Bi3SbS2Te2Se2 (Cm)

Bi3SbS2Te2Se2 was derived from Bi3SbS2Te4 (Cm; itself made from Bi2Te3 by substitution) by replacing 50% of the Te by Se in an ordered pattern.

How was it computed?
The geometry is from r2SCAN+D3(BJ) (VASP, 450 eV cutoff) under symmetry constraints. Single-point runs followed with the hybrid HSE06+D3(BJ) (VASP). Values from rev-vdW-DF2 (VASP) follow a separate relaxation.

Computing times, on virtual CPUs of a shared Intel Xeon server
Method | k-points | One run
r2SCAN+D3(BJ) (VASP) | 6×3×6 | not given
r2SCAN+D3(BJ) (GPAW) | 6×3×6 | 17 min on 8 CPUs
rev-vdW-DF2 (VASP) | 6×3×6 | not given
r2SCAN+rVV10 (VASP) | 6×3×6 | not given
HSE06+D3(BJ) (VASP) | 3×2×3 | not given
One run is the wall time to compute the 10-atom cell from scratch, at fixed geometry with those k-points, plus any analysis of its bands, orbitals and charges, which differs between methods.

Spin-orbit coupling is left out of the properties listed below, though the crystal holds Bi and Te. The formation energy's elemental references include the S8 molecule.

What does the calculation predict?
Property | r2SCAN+D3(BJ) | HSE06+D3(BJ) | rev-vdW-DF2
Band gap (eV) | 0.32 | 0.49 | 0.16
Formation energy (eV/atom) | −0.358 | n/a | −0.338
Volume per atom (Å³) | 29.69 | n/a | 29.59
Harmonic-mean electron mass (m_e) | 0.273 | n/a | n/a
Harmonic-mean hole mass (m_e) | 0.23 | n/a | n/a

In r2SCAN+D3(BJ) the gap is direct.

What is known of its stability?
Its r2SCAN+D3(BJ) energy of mixing from Bi3SbS2Te4 and Bi3SbS2Se4 in the Cm structure is −13 meV/atom.

Where are the atoms?
The crystal is monoclinic (Cm). Its primitive cell in extended XYZ format, in Å:
10
Lattice="0 4.1534 0 -0.7841 0 7.1566 9.9823 -2.0767 0.059" pbc="T T T"
S -0.371 2.077 3.559
S 6.223 2.077 4.46
Sb 1.295 0 4.888
Se 3.087 0 2.85
Se 9.969 2.077 0.066
Te 6.253 0 0.89
Te 2.879 2.077 6.248
Bi 7.935 2.077 2.33
Bi 1.66 2.077 1.456
Bi 7.453 0 5.753